Relaxed structures from a DFT study of interstitial Zn in BP (F-43m)

They can include metastable forms and reference structures, such as a clean host or a free molecule. Learned potentials proposed many of the starting structures, and made any amorphous part.

A periodic cell (B27P27Zn, charge +2), relaxed in r2SCAN with forces of up to 0.11 eV/Å left:
55
Lattice="-6.8043 0 6.8043 0 6.8043 6.8043 -6.8043 6.8043 0" pbc="T T T"
B -2.245 2.244 0.034
B -4.558 4.556 0.033
B -6.804 6.801 0.021
B -2.254 0.019 2.26
B -4.533 2.27 2.278
B -0.018 2.252 2.261
B -6.786 4.548 2.261
B -2.271 4.53 2.277
B -4.551 6.782 2.261
P -3.402 3.4 3.399
P -5.667 5.664 3.403
P -7.941 7.94 3.402
B -2.271 2.271 4.537
B -4.533 4.529 4.538
B -6.804 6.803 4.531
B -4.562 0.024 4.569
B -6.782 2.24 4.569
B -9.029 4.574 4.595
B -0.023 4.56 4.569
B -2.241 6.778 4.569
B -4.573 9.024 4.596
P -5.667 3.404 5.666
P -7.917 5.69 5.682
P -3.406 5.663 5.665
P -10.202 7.943 5.665
P -5.69 7.915 5.681
P -7.943 10.201 5.666
B -4.555 2.248 6.792
B -6.809 4.526 6.803
B -2.249 4.553 6.792
B -9.081 6.798 6.803
B -4.527 6.807 6.804
B -6.799 9.079 6.803
P -10.205 10.204 7.824
P -7.938 3.405 7.941
P -10.2 5.666 7.941
P -5.702 5.7 7.897
P -12.474 7.937 7.942
P -7.908 7.906 7.897
P -3.407 7.939 7.94
P -5.669 10.2 7.941
P -7.939 12.472 7.943
B -4.605 4.606 9.022
B -9.007 9.003 9.023
B -6.805 6.803 9.083
P -7.94 5.665 10.198
P -10.187 7.819 10.206
P -5.668 7.94 10.198
P -12.587 10.226 10.204
Zn -10.21 10.209 10.191
P -7.826 10.186 10.206
P -10.227 12.591 10.205
P -7.932 7.929 12.486
P -12.479 12.478 12.484
P -10.205 10.202 12.594

A periodic cell (B27P27Zn), relaxed in r2SCAN with forces of up to 0.13 eV/Å left:
55
Lattice="-6.8043 0 6.8043 0 6.8043 6.8043 -6.8043 6.8043 0" pbc="T T T"
B -2.268 2.263 0.04
B -4.558 4.56 0.039
B -6.817 6.813 0.027
B -2.265 0.036 2.277
B -4.543 2.283 2.284
B -0.039 2.258 2.279
B -2.283 4.54 2.284
B -6.787 4.563 2.278
B -4.562 6.786 2.277
P -3.413 3.411 3.406
P -5.681 5.677 3.412
P -7.95 7.95 3.412
B -4.561 0.035 4.578
B -6.791 2.263 4.58
B -2.282 2.278 4.553
B -4.544 4.545 4.553
B -9.039 4.59 4.627
B -0.034 4.558 4.578
B -6.815 6.814 4.554
B -2.267 6.788 4.576
B -4.585 9.038 4.617
P -5.681 3.413 5.678
P -7.908 5.718 5.699
P -3.416 5.678 5.678
P -10.214 7.949 5.678
P -5.721 7.912 5.696
P -7.949 10.214 5.677
B -4.559 2.266 6.806
B -6.817 4.539 6.825
B -2.269 4.556 6.806
B -9.09 6.81 6.822
B -4.54 6.819 6.822
B -6.813 9.088 6.824
P -10.218 10.215 7.826
P -7.947 3.415 7.943
P -10.211 5.678 7.941
P -5.709 5.706 7.914
P -7.921 7.923 7.914
P -3.419 7.949 7.941
P -5.682 10.212 7.942
P -12.491 7.942 7.952
P -7.945 12.487 7.952
B -4.609 4.616 9.05
B -9.028 9.009 9.049
B -6.815 6.814 9.102
P -7.948 5.678 10.209
P -10.221 7.829 10.214
P -5.682 7.95 10.21
P -12.605 10.209 10.218
Zn -10.208 10.224 10.192
P -7.826 10.221 10.219
P -10.217 12.605 10.216
P -7.949 7.948 12.485
P -12.487 12.483 12.486
P -10.217 10.215 12.574

A periodic cell (B27P27Zn, charge +1, net moment 1 μB), relaxed in r2SCAN with forces of up to 0.11 eV/Å left:
55
Lattice="-6.8043 0 6.8043 0 6.8043 6.8043 -6.8043 6.8043 0" pbc="T T T"
B -2.252 2.249 0.03
B -4.552 4.552 0.03
B -6.804 6.802 0.017
B -2.254 0.023 2.263
B -4.533 2.271 2.275
B -0.023 2.251 2.264
B -6.781 4.55 2.264
B -2.271 4.53 2.275
B -4.55 6.778 2.263
P -3.402 3.4 3.396
P -5.669 5.666 3.4
P -7.939 7.939 3.4
B -2.27 2.268 4.539
B -4.534 4.532 4.539
B -6.804 6.803 4.538
B -4.556 0.024 4.568
B -6.78 2.247 4.568
B -9.031 4.578 4.604
B -0.024 4.553 4.568
B -2.248 6.777 4.567
B -4.575 9.025 4.604
P -5.668 3.403 5.666
P -7.907 5.698 5.683
P -3.405 5.665 5.666
P -10.203 7.94 5.666
P -5.701 7.907 5.683
P -7.941 10.202 5.666
B -4.551 2.251 6.794
B -6.808 4.528 6.808
B -2.253 4.55 6.794
B -9.08 6.798 6.807
B -4.529 6.806 6.807
B -6.801 9.077 6.808
P -10.206 10.205 7.82
P -7.938 3.404 7.935
P -10.201 5.666 7.934
P -5.7 5.697 7.9
P -12.477 7.934 7.942
P -7.909 7.909 7.9
P -3.408 7.939 7.934
P -5.67 10.2 7.935
P -7.936 12.475 7.942
B -4.6 4.605 9.031
B -9.01 9.001 9.032
B -6.805 6.803 9.086
P -7.939 5.666 10.198
P -10.198 7.817 10.205
P -5.67 7.939 10.198
P -12.591 10.213 10.205
Zn -10.208 10.206 10.189
P -7.822 10.197 10.205
P -10.215 12.592 10.205
P -7.935 7.934 12.479
P -12.477 12.475 12.478
P -10.206 10.204 12.577

A periodic cell (B64P64Zn), relaxed in r2SCAN:
129
Lattice="-9.0723 0 9.0723 0 9.0723 9.0723 -9.0723 9.0723 0" pbc="T T T"
B -2.267 2.267 0.004
B -4.525 4.517 0.034
B -6.826 6.816 0.043
B -9.077 9.071 0.01
B -4.534 2.267 2.27
B -6.806 4.535 2.272
B -2.269 4.533 2.271
B -4.536 6.803 2.275
B -11.333 9.072 2.265
B -6.803 9.072 2.27
B -9.073 11.338 2.269
P -3.402 3.405 3.406
P -5.672 5.672 3.405
P -7.937 7.941 3.403
P -10.205 10.21 3.405
B -4.521 0.026 4.527
B -6.802 2.27 4.539
B -9.07 4.535 4.538
B -4.537 4.536 4.54
B -0.032 4.516 4.53
B -11.297 6.818 4.516
B -6.803 6.804 4.539
B -2.272 6.803 4.54
B -9.071 9.073 4.537
B -4.537 9.072 4.54
B -11.337 11.339 4.538
B -6.819 11.31 4.524
P -5.669 3.405 5.673
P -7.937 5.674 5.671
P -3.403 5.671 5.675
P -10.191 7.949 5.673
P -5.671 7.942 5.673
P -12.468 10.218 5.675
P -7.946 10.204 5.676
P -10.215 12.471 5.677
B -6.818 0.028 6.824
B -9.074 2.266 6.809
B -11.307 4.516 6.821
B -6.802 4.537 6.805
B -9.068 6.804 6.807
B -4.536 6.803 6.806
B -0.042 6.815 6.833
B -11.327 9.08 6.803
B -6.803 9.073 6.806
B -2.268 9.073 6.809
B -13.607 11.342 6.807
B -9.083 11.332 6.81
B -4.52 11.311 6.825
B -11.341 13.606 6.809
B -13.562 6.846 6.867
B -6.855 13.549 6.866
P -7.936 3.404 7.939
P -10.193 5.675 7.944
P -5.668 5.672 7.939
P -7.938 7.944 7.941
P -3.402 7.939 7.94
P -14.74 10.219 7.946
P -10.203 10.21 7.942
P -5.672 10.204 7.947
P -12.473 12.479 7.943
P -12.446 7.975 7.967
P -7.985 12.45 7.984
P -10.218 14.743 7.952
B -9.07 4.532 9.075
B -11.333 6.801 9.08
B -6.803 6.803 9.072
B -13.611 9.079 9.086
B -9.071 9.07 9.075
B -4.533 9.072 9.075
B -15.876 11.338 9.078
B -11.339 11.339 9.076
B -6.805 11.333 9.085
B -13.606 13.607 9.074
B -9.087 13.605 9.09
B -11.338 15.873 9.077
P -10.207 3.406 10.209
P -12.472 5.676 10.218
P -7.94 5.674 10.198
P -14.739 7.947 10.22
P -10.206 7.941 10.21
P -5.67 7.947 10.197
P -17.009 10.209 10.21
P -12.473 10.21 10.211
P -7.939 10.209 10.208
P -3.402 10.209 10.209
P -14.739 12.472 10.201
P -10.206 12.476 10.21
P -5.673 12.472 10.218
P -12.463 14.744 10.198
P -7.949 14.743 10.221
P -10.206 17.01 10.209
B -6.815 4.514 11.313
B -9.077 6.798 11.338
B -4.511 6.816 11.305
B -11.34 9.071 11.344
B -6.798 9.077 11.334
B -13.607 11.332 11.333
B -9.072 11.338 11.344
B -11.325 13.607 11.33
B -9.073 15.873 11.342
P -12.43 12.449 12.431
P -14.733 14.747 12.354
P -10.217 5.674 12.475
P -12.473 7.944 12.476
P -7.965 7.971 12.451
P -14.74 10.204 12.471
P -10.208 10.21 12.477
P -5.671 10.217 12.473
P -17.011 12.475 12.478
P -7.94 12.478 12.475
P -10.193 14.745 12.466
P -12.465 17.015 12.47
B -6.857 6.851 13.564
B -9.082 9.078 13.617
B -11.33 11.333 13.611
B -13.55 13.539 13.556
P -10.219 7.947 14.745
P -12.469 10.203 14.742
P -7.942 10.219 14.743
P -14.743 12.372 14.748
P -10.196 12.473 14.742
Zn -14.734 14.741 14.732
P -12.351 14.748 14.737
P -14.741 17.133 14.75
P -17.132 14.746 14.759
P -10.207 10.209 17.014
P -12.476 12.478 17.013
P -17.019 17.014 17.023
P -14.75 14.749 17.127

A periodic cell (B64P64Zn, charge +1, net moment 1 μB), relaxed in r2SCAN:
129
Lattice="-9.0723 0 9.0723 0 9.0723 9.0723 -9.0723 9.0723 0" pbc="T T T"
B -2.265 2.263 0.004
B -4.52 4.514 0.034
B -6.825 6.818 0.038
B -9.077 9.071 0.007
B -4.533 2.265 2.27
B -6.805 4.535 2.271
B -2.268 4.53 2.271
B -9.073 6.802 2.27
B -4.537 6.802 2.271
B -11.336 9.071 2.266
B -6.806 9.072 2.272
B -9.074 11.336 2.269
P -3.403 3.404 3.406
P -5.671 5.673 3.404
P -7.939 7.94 3.406
P -10.206 10.207 3.405
B -4.52 0.027 4.523
B -6.805 2.268 4.539
B -9.07 4.533 4.537
B -4.538 4.536 4.538
B -0.032 4.514 4.525
B -11.305 6.818 4.517
B -6.803 6.802 4.538
B -2.271 6.804 4.539
B -9.072 9.072 4.538
B -4.534 9.071 4.539
B -11.339 11.338 4.535
B -6.821 11.31 4.521
P -5.672 3.406 5.671
P -7.937 5.671 5.67
P -3.405 5.673 5.672
P -10.194 7.945 5.674
P -5.669 7.94 5.671
P -12.469 10.22 5.674
P -7.944 10.201 5.676
P -10.219 12.471 5.676
B -6.822 0.029 6.826
B -9.073 2.267 6.81
B -4.539 2.27 6.805
B -11.307 4.512 6.825
B -6.804 4.534 6.806
B -2.272 4.537 6.807
B -9.068 6.801 6.805
B -4.537 6.803 6.807
B -0.037 6.818 6.831
B -11.329 9.08 6.799
B -6.802 9.069 6.805
B -2.269 9.071 6.808
B -9.084 11.33 6.804
B -4.516 11.31 6.827
B -13.556 6.85 6.868
B -6.855 13.549 6.867
P -7.939 3.405 7.942
P -10.195 5.675 7.947
P -5.671 5.672 7.939
P -7.936 7.939 7.939
P -3.404 7.94 7.942
P -14.74 10.219 7.949
P -10.207 10.209 7.944
P -5.674 10.202 7.948
P -12.477 12.48 7.939
P -12.441 7.975 7.97
P -7.98 12.445 7.977
P -10.219 14.743 7.952
B -9.073 4.532 9.076
B -4.536 4.536 9.072
B -11.333 6.8 9.083
B -6.803 6.802 9.072
B -13.611 9.076 9.084
B -9.069 9.069 9.07
B -4.535 9.072 9.074
B -15.879 11.338 9.076
B -11.342 11.342 9.072
B -6.805 11.333 9.084
B -9.082 13.607 9.085
B -11.34 15.875 9.076
P -10.206 3.403 10.209
P -12.469 5.673 10.22
P -7.944 5.674 10.199
P -14.743 7.948 10.222
P -10.206 7.946 10.208
P -5.671 7.946 10.198
P -17.011 10.207 10.21
P -12.472 10.209 10.208
P -7.942 10.209 10.208
P -3.402 10.207 10.209
P -14.74 12.47 10.199
P -10.207 12.478 10.207
P -5.673 12.469 10.22
P -12.466 14.743 10.198
P -7.949 14.744 10.22
P -10.206 17.011 10.21
B -6.821 4.512 11.312
B -9.082 6.799 11.334
B -4.513 6.818 11.309
B -11.343 9.07 11.344
B -6.8 9.079 11.333
B -13.608 11.331 11.333
B -9.072 11.342 11.341
B -11.329 13.607 11.332
P -7.971 7.973 12.445
P -12.436 12.447 12.438
P -14.741 14.745 12.355
P -10.218 5.674 12.473
P -12.476 7.94 12.477
P -14.739 10.201 12.471
P -10.206 10.209 12.472
P -5.672 10.219 12.471
P -17.015 12.474 12.477
P -7.938 12.478 12.476
P -10.194 14.743 12.468
P -12.468 17.015 12.473
B -6.863 6.859 13.556
B -9.083 9.079 13.613
B -11.33 11.331 13.609
B -13.549 13.542 13.558
P -10.218 7.948 14.746
P -12.467 10.203 14.743
P -7.947 10.218 14.745
P -14.741 12.366 14.749
P -10.196 12.469 14.743
Zn -14.742 14.743 14.734
P -12.355 14.743 14.745
P -14.745 17.13 14.748
P -17.131 14.747 14.751
P -10.207 10.207 17.013
P -12.472 12.474 17.018
P -17.018 17.014 17.021
P -14.745 14.746 17.129

A periodic cell (B64P64Zn, charge +2), relaxed in r2SCAN:
129
Lattice="-9.0723 0 9.0723 0 9.0723 9.0723 -9.0723 9.0723 0" pbc="T T T"
B -0.007 0.008 0.005
B -2.266 2.266 0.002
B -4.515 4.514 0.03
B -6.828 6.828 0.03
B -2.264 0.007 2.262
B -4.531 2.269 2.267
B -0.004 2.266 2.263
B -6.804 4.537 2.275
B -2.268 4.532 2.267
B -9.073 6.811 2.268
B -4.538 6.803 2.275
B -6.81 9.073 2.268
P -3.405 3.405 3.402
P -5.671 5.669 3.406
P -7.934 7.935 3.403
P -10.206 10.207 3.401
B -4.512 0.033 4.512
B -6.802 2.274 4.537
B -2.269 2.271 4.528
B -9.066 4.539 4.537
B -4.537 4.536 4.537
B -0.033 4.513 4.513
B -11.308 6.828 4.513
B -6.804 6.803 4.537
B -2.274 6.802 4.538
B -9.071 9.072 4.528
B -4.539 9.066 4.537
B -6.827 11.308 4.514
P -5.67 3.406 5.671
P -7.934 5.669 5.671
P -3.406 5.669 5.671
P -10.192 7.947 5.672
P -5.671 7.933 5.671
P -12.465 10.222 5.672
P -7.947 10.192 5.672
P -10.221 12.466 5.673
B -6.827 0.03 6.827
B -9.073 2.269 6.808
B -4.537 2.274 6.803
B -11.311 4.516 6.825
B -6.804 4.537 6.804
B -2.275 4.537 6.804
B -9.066 6.804 6.803
B -4.537 6.803 6.804
B -0.03 6.827 6.827
B -11.333 9.081 6.799
B -6.805 9.066 6.803
B -2.269 9.073 6.807
B -9.081 11.331 6.8
B -4.517 11.311 6.825
B -13.55 6.859 6.867
B -6.86 13.549 6.865
P -7.938 3.404 7.934
P -10.193 5.672 7.944
P -5.67 5.669 7.935
P -7.939 7.938 7.94
P -3.404 7.937 7.933
P -14.742 10.221 7.944
P -10.207 10.205 7.943
P -5.673 10.192 7.944
P -12.474 12.473 7.94
P -10.221 14.741 7.944
P -12.442 7.972 7.971
P -7.973 12.441 7.972
B -6.81 2.271 9.071
B -9.072 4.532 9.071
B -4.537 4.538 9.068
B -11.334 6.798 9.079
B -6.803 6.803 9.068
B -2.27 6.811 9.07
B -13.617 9.08 9.079
B -9.072 9.071 9.074
B -4.532 9.072 9.07
B -11.342 11.341 9.074
B -6.798 11.334 9.079
B -9.08 13.618 9.079
P -10.207 3.402 10.204
P -12.469 5.672 10.22
P -7.946 5.672 10.193
P -14.741 7.944 10.221
P -10.209 7.938 10.205
P -5.672 7.946 10.193
P -17.01 10.208 10.206
P -12.473 10.203 10.205
P -7.939 10.208 10.206
P -3.403 10.207 10.204
P -14.74 12.467 10.193
P -10.203 12.472 10.205
P -5.674 12.468 10.22
P -12.466 14.741 10.192
P -7.945 14.741 10.221
P -10.207 17.01 10.205
B -6.826 4.515 11.31
B -9.08 6.8 11.332
B -4.514 6.827 11.31
B -11.341 9.072 11.342
B -6.8 9.081 11.332
B -13.613 11.332 11.332
B -9.072 11.34 11.342
B -11.332 13.614 11.331
P -7.972 7.972 12.442
P -12.44 12.441 12.44
P -14.744 14.744 12.356
P -10.22 5.673 12.466
P -12.474 7.938 12.475
P -14.74 10.193 12.466
P -10.206 10.205 12.475
P -5.672 10.22 12.466
P -17.016 12.469 12.469
P -7.939 12.473 12.475
P -10.193 14.74 12.466
P -12.468 17.017 12.467
B -6.867 6.864 13.551
B -9.08 9.08 13.616
B -11.333 11.333 13.615
B -13.549 13.546 13.554
P -10.221 7.944 14.741
P -12.47 10.193 14.74
P -7.945 10.221 14.741
P -14.745 12.358 14.741
P -10.194 12.469 14.739
P -17.132 14.742 14.74
Zn -14.744 14.746 14.738
P -12.356 14.745 14.742
P -14.741 17.133 14.74
P -10.208 10.208 17.009
P -12.47 12.469 17.014
P -17.019 17.019 17.018
P -14.742 14.743 17.13

A periodic cell (B27P27Zn), relaxed in r2SCAN with forces of up to 0.18 eV/Å left:
55
Lattice="-6.8043 0 6.8043 0 6.8043 6.8043 -6.8043 6.8043 0" pbc="T T T"
B -4.513 4.53 0.021
B -4.513 2.248 2.277
B -0.057 2.312 2.284
B -6.763 4.525 2.278
B -4.299 6.569 2.485
P -3.378 3.385 3.398
P -5.614 5.63 3.423
P -7.913 7.916 3.389
B -9.049 4.519 4.539
B -4.511 4.516 4.545
B -11.326 6.789 4.539
B -6.768 6.786 4.526
B -9.046 9.046 4.536
B -2.206 6.71 4.598
B -4.485 9.03 4.559
B -6.777 11.313 4.555
P -5.648 3.43 5.622
P -3.377 5.62 5.678
P -7.918 5.67 5.657
P -10.187 7.921 5.663
P -5.643 7.91 5.672
P -7.909 10.17 5.672
B -4.505 2.324 6.717
B -0.059 6.715 6.738
B -6.788 4.543 6.801
B -9.06 6.787 6.816
B -4.508 6.774 6.81
B -6.773 9.045 6.818
B -2.28 9.048 6.805
B -9.033 11.303 6.817
P -6.328 1.642 7.227
P -7.959 3.422 7.926
P -5.651 5.653 7.929
P -7.912 7.908 7.94
P -3.39 7.916 7.934
P -10.167 10.191 7.948
P -5.643 10.188 7.94
P -7.914 12.443 7.944
P -10.165 5.639 7.955
Zn -11.712 8.255 8.715
B -9.047 4.505 9.063
B -6.781 6.774 9.084
B -9.028 9.022 9.108
B -11.317 11.333 9.078
B -9.052 13.589 9.07
P -7.907 5.624 10.206
P -5.652 7.919 10.196
P -12.445 10.195 10.218
P -7.908 10.195 10.196
P -10.183 12.462 10.205
P -10.072 7.817 10.313
B -6.791 9.052 11.322
P -7.964 7.89 12.431
P -10.191 10.197 12.476
P -12.451 12.454 12.475

A periodic cell (B27P27Zn, charge +2), relaxed in HSE06:
55
Lattice="-6.8043 0 6.8043 0 6.8043 6.8043 -6.8043 6.8043 0" pbc="T T T"
B -2.245 2.244 0.034
B -4.558 4.556 0.033
B -6.804 6.801 0.021
B -2.254 0.019 2.26
B -4.533 2.27 2.278
B -0.018 2.252 2.261
B -6.786 4.548 2.261
B -2.271 4.53 2.277
B -4.551 6.782 2.261
P -3.402 3.4 3.399
P -5.667 5.664 3.403
P -7.941 7.94 3.402
B -2.271 2.271 4.537
B -4.533 4.529 4.538
B -6.804 6.803 4.531
B -4.562 0.024 4.569
B -6.782 2.24 4.569
B -9.029 4.574 4.595
B -0.023 4.56 4.569
B -2.241 6.778 4.569
B -4.573 9.024 4.596
P -5.667 3.404 5.666
P -7.917 5.69 5.682
P -3.406 5.663 5.665
P -10.202 7.943 5.665
P -5.69 7.915 5.681
P -7.943 10.201 5.666
B -4.555 2.248 6.792
B -6.809 4.526 6.803
B -2.249 4.553 6.792
B -9.081 6.798 6.803
B -4.527 6.807 6.804
B -6.799 9.079 6.803
P -10.205 10.204 7.824
P -7.938 3.405 7.941
P -10.2 5.666 7.941
P -5.702 5.7 7.897
P -12.474 7.937 7.942
P -7.908 7.906 7.897
P -3.407 7.939 7.94
P -5.669 10.2 7.941
P -7.939 12.472 7.943
B -4.605 4.606 9.022
B -9.007 9.003 9.023
B -6.805 6.803 9.083
P -7.94 5.665 10.198
P -10.187 7.819 10.206
P -5.668 7.94 10.198
P -12.587 10.226 10.204
Zn -10.21 10.209 10.191
P -7.826 10.186 10.206
P -10.227 12.591 10.205
P -7.932 7.929 12.486
P -12.479 12.478 12.484
P -10.205 10.202 12.594

A periodic cell (B27P27Zn, charge +1, net moment 1 μB), relaxed in HSE06:
55
Lattice="-6.8043 0 6.8043 0 6.8043 6.8043 -6.8043 6.8043 0" pbc="T T T"
B -2.252 2.249 0.03
B -4.552 4.552 0.03
B -6.804 6.802 0.017
B -2.254 0.023 2.263
B -4.533 2.271 2.275
B -0.023 2.251 2.264
B -6.781 4.55 2.264
B -2.271 4.53 2.275
B -4.55 6.778 2.263
P -3.402 3.4 3.396
P -5.669 5.666 3.4
P -7.939 7.939 3.4
B -2.27 2.268 4.539
B -4.534 4.532 4.539
B -6.804 6.803 4.538
B -4.556 0.024 4.568
B -6.78 2.247 4.568
B -9.031 4.578 4.604
B -0.024 4.553 4.568
B -2.248 6.777 4.567
B -4.575 9.025 4.604
P -5.668 3.403 5.666
P -7.907 5.698 5.683
P -3.405 5.665 5.666
P -10.203 7.94 5.666
P -5.701 7.907 5.683
P -7.941 10.202 5.666
B -4.551 2.251 6.794
B -6.808 4.528 6.808
B -2.253 4.55 6.794
B -9.08 6.798 6.807
B -4.529 6.806 6.807
B -6.801 9.077 6.808
P -10.206 10.205 7.82
P -7.938 3.404 7.935
P -10.201 5.666 7.934
P -5.7 5.697 7.9
P -12.477 7.934 7.942
P -7.909 7.909 7.9
P -3.408 7.939 7.934
P -5.67 10.2 7.935
P -7.936 12.475 7.942
B -4.6 4.605 9.031
B -9.01 9.001 9.032
B -6.805 6.803 9.086
P -7.939 5.666 10.198
P -10.198 7.817 10.205
P -5.67 7.939 10.198
P -12.591 10.213 10.205
Zn -10.208 10.206 10.189
P -7.822 10.197 10.205
P -10.215 12.592 10.205
P -7.935 7.934 12.479
P -12.477 12.475 12.478
P -10.206 10.204 12.577

A periodic cell (B27P27Zn), relaxed in HSE06:
55
Lattice="-6.8043 0 6.8043 0 6.8043 6.8043 -6.8043 6.8043 0" pbc="T T T"
B -2.268 2.263 0.04
B -4.558 4.56 0.039
B -6.817 6.813 0.027
B -2.265 0.036 2.277
B -4.543 2.283 2.284
B -0.039 2.258 2.279
B -2.283 4.54 2.284
B -6.787 4.563 2.278
B -4.562 6.786 2.277
P -3.413 3.411 3.406
P -5.681 5.677 3.412
P -7.95 7.95 3.412
B -4.561 0.035 4.578
B -6.791 2.263 4.58
B -2.282 2.278 4.553
B -4.544 4.545 4.553
B -9.039 4.59 4.627
B -0.034 4.558 4.578
B -6.815 6.814 4.554
B -2.267 6.788 4.576
B -4.585 9.038 4.617
P -5.681 3.413 5.678
P -7.908 5.718 5.699
P -3.416 5.678 5.678
P -10.214 7.949 5.678
P -5.721 7.912 5.696
P -7.949 10.214 5.677
B -4.559 2.266 6.806
B -6.817 4.539 6.825
B -2.269 4.556 6.806
B -9.09 6.81 6.822
B -4.54 6.819 6.822
B -6.813 9.088 6.824
P -10.218 10.215 7.826
P -7.947 3.415 7.943
P -10.211 5.678 7.941
P -5.709 5.706 7.914
P -7.921 7.923 7.914
P -3.419 7.949 7.941
P -5.682 10.212 7.942
P -12.491 7.942 7.952
P -7.945 12.487 7.952
B -4.609 4.616 9.05
B -9.028 9.009 9.049
B -6.815 6.814 9.102
P -7.948 5.678 10.209
P -10.221 7.829 10.214
P -5.682 7.95 10.21
P -12.605 10.209 10.218
Zn -10.208 10.224 10.192
P -7.826 10.221 10.219
P -10.217 12.605 10.216
P -7.949 7.948 12.485
P -12.487 12.483 12.486
P -10.217 10.215 12.574

A periodic cell (B27P27Zn, charge +2), relaxed in DD-RSH-CAM:
55
Lattice="-6.8043 0 6.8043 0 6.8043 6.8043 -6.8043 6.8043 0" pbc="T T T"
B -2.246 2.245 0.032
B -4.557 4.554 0.031
B -6.804 6.803 0.02
B -2.253 0.02 2.261
B -4.533 2.27 2.277
B -0.019 2.253 2.259
B -6.786 4.547 2.261
B -2.271 4.531 2.277
B -4.549 6.782 2.262
P -3.402 3.4 3.4
P -5.668 5.664 3.4
P -7.94 7.941 3.401
B -2.271 2.27 4.539
B -4.533 4.532 4.538
B -6.804 6.802 4.531
B -4.562 0.023 4.567
B -6.781 2.241 4.568
B -9.025 4.581 4.603
B -0.023 4.56 4.568
B -2.243 6.777 4.568
B -4.58 9.021 4.604
P -5.666 3.403 5.665
P -7.915 5.692 5.686
P -3.405 5.664 5.666
P -10.204 7.94 5.665
P -5.695 7.913 5.686
P -7.941 10.203 5.665
B -4.554 2.249 6.791
B -6.808 4.526 6.805
B -2.25 4.551 6.791
B -9.081 6.799 6.805
B -4.528 6.807 6.804
B -6.8 9.079 6.805
P -10.206 10.204 7.825
P -7.94 3.404 7.939
P -10.203 5.666 7.939
P -5.703 5.702 7.896
P -12.472 7.937 7.942
P -7.905 7.903 7.897
P -3.406 7.938 7.94
P -5.669 10.202 7.94
P -7.939 12.472 7.941
B -4.61 4.61 9.019
B -9 8.997 9.019
B -6.804 6.802 9.085
P -7.94 5.665 10.2
P -10.187 7.822 10.205
P -5.668 7.94 10.199
P -12.589 10.224 10.205
Zn -10.209 10.207 10.191
P -7.826 10.185 10.206
P -10.226 12.59 10.204
P -7.933 7.93 12.482
P -12.48 12.479 12.484
P -10.205 10.203 12.59

A periodic cell (B27P27Zn, charge +1, net moment 1 μB), relaxed in DD-RSH-CAM:
55
Lattice="-6.8043 0 6.8043 0 6.8043 6.8043 -6.8043 6.8043 0" pbc="T T T"
B -2.251 2.249 0.03
B -4.553 4.551 0.029
B -6.804 6.803 0.019
B -2.252 0.023 2.264
B -0.023 2.249 2.263
B -4.533 2.271 2.274
B -2.271 4.53 2.275
B -6.782 4.551 2.264
B -4.551 6.778 2.264
P -3.402 3.4 3.397
P -5.67 5.665 3.401
P -7.938 7.94 3.402
B -2.271 2.268 4.54
B -4.533 4.532 4.54
B -6.804 6.802 4.538
B -4.556 0.022 4.566
B -6.782 2.247 4.567
B -9.026 4.583 4.61
B -0.021 4.554 4.567
B -2.249 6.778 4.566
B -4.581 9.021 4.61
P -5.669 3.403 5.664
P -7.906 5.699 5.685
P -3.405 5.666 5.665
P -10.204 7.938 5.665
P -5.703 7.906 5.685
P -7.939 10.202 5.664
B -4.551 2.252 6.792
B -6.808 4.527 6.809
B -2.253 4.548 6.792
B -9.08 6.798 6.808
B -4.528 6.808 6.808
B -6.8 9.079 6.809
P -10.207 10.204 7.822
P -7.938 3.403 7.936
P -10.203 5.666 7.935
P -5.702 5.7 7.898
P -12.474 7.935 7.941
P -7.906 7.905 7.898
P -3.406 7.938 7.935
P -5.67 10.202 7.936
P -7.938 12.474 7.941
B -4.606 4.61 9.026
B -9.003 8.996 9.026
B -6.804 6.802 9.088
P -7.939 5.665 10.199
P -10.199 7.82 10.203
P -5.669 7.94 10.199
P -12.591 10.211 10.204
Zn -10.207 10.206 10.188
P -7.823 10.198 10.205
P -10.214 12.591 10.203
P -7.935 7.933 12.479
P -12.478 12.476 12.48
P -10.205 10.204 12.576

A periodic cell (B27P27Zn), relaxed in DD-RSH-CAM:
55
Lattice="-6.8043 0 6.8043 0 6.8043 6.8043 -6.8043 6.8043 0" pbc="T T T"
B -2.267 2.263 0.039
B -4.559 4.56 0.039
B -6.815 6.813 0.028
B -2.264 0.037 2.277
B -4.543 2.283 2.284
B -0.037 2.26 2.279
B -2.283 4.54 2.284
B -6.789 4.564 2.279
B -4.562 6.787 2.278
P -3.413 3.411 3.406
P -5.683 5.678 3.411
P -7.947 7.95 3.411
B -4.562 0.035 4.578
B -6.792 2.263 4.58
B -2.281 2.277 4.552
B -4.545 4.545 4.552
B -9.037 4.596 4.628
B -0.034 4.559 4.579
B -6.816 6.813 4.556
B -2.265 6.788 4.577
B -4.592 9.032 4.623
P -5.682 3.414 5.676
P -7.908 5.716 5.7
P -3.415 5.678 5.676
P -10.215 7.949 5.677
P -5.722 7.91 5.699
P -7.949 10.214 5.676
B -4.56 2.266 6.805
B -6.817 4.538 6.826
B -2.267 4.557 6.806
B -9.091 6.809 6.822
B -4.538 6.818 6.822
B -6.813 9.089 6.825
P -10.218 10.215 7.827
P -7.947 3.415 7.943
P -10.213 5.678 7.942
P -5.712 5.709 7.912
P -7.918 7.919 7.912
P -3.417 7.95 7.942
P -5.683 10.213 7.944
P -12.491 7.943 7.952
P -7.945 12.488 7.952
B -4.613 4.621 9.044
B -9.021 9.003 9.044
B -6.815 6.813 9.104
P -7.949 5.676 10.21
P -10.219 7.829 10.214
P -5.681 7.951 10.21
P -12.604 10.212 10.217
Zn -10.211 10.221 10.194
P -7.827 10.219 10.218
P -10.218 12.607 10.214
P -7.948 7.947 12.486
P -12.487 12.483 12.486
P -10.218 10.215 12.573
